Computed properties of RuCo (Cm)

The starting structure is that of Co (Fm-3m), with 1/2 of the Co replaced by Ru in one ordered arrangement.

How was it computed?
Structure relaxed by PBEsol in the program VASP. Relaxed separately: the machine-learned potential PET-OMat-S.

Computing times, on virtual CPUs of a shared server
Method | k-points | One run
PBEsol (VASP) | 14×7×14 | 5.1 min on 16 CPUs
PET-OMat-S | n/a | under 1 s on 1 CPU
One run is the wall time to compute the 6-atom cell from scratch, at fixed geometry with those k-points, plus any analysis of its bands, orbitals and charges, which differs between methods.

The density of states is a broadened average over interpolated bands, and can be 20% or more from the value at the Fermi level itself. The spins were started parallel, and another order may lie lower. The k-mesh alone can make changes of about 3% in the density of states, so its trend here is hardly resolved.

What does the calculation predict?
Property | PBEsol | PET-OMat-S
Formation energy (eV/atom) | 0.159 | 0.176
Spin moment per atom (μB) | 0.18 | n/a
Volume per atom (Å³) | 11.75 | 12.27
Bulk modulus (GPa) | n/a | 193
Density of states at E_F (states/eV per atom) | 1.29 | n/a

It has no band gap in PBEsol, and the states at the Fermi level are mainly Co d and Ru d.

What has been measured?
A sample of this composition has been made, with a cell that fits P63/mmc (Koester and Horn, 1952).

What is known of its stability?
At 0 K, PET-OMat-S finds no imaginary vibration in a supercell of 48 atoms. In PBEsol it is unstable against its elements.

Where are the atoms?
Monoclinic, Cm (No. 8), with a = 10.980 Å, b = 2.578 Å, c = 5.120 Å, β = 103.4°
Co 2a (0.0036, 0, 0.993), 2a (0.9996, 0, 0.506), 2a (0.6653, 0, 0.834)
Ru 2a (0.3331, 0, 0.671), 2a (0.6615, 0, 0.331), 2a (0.3369, 0, 0.165)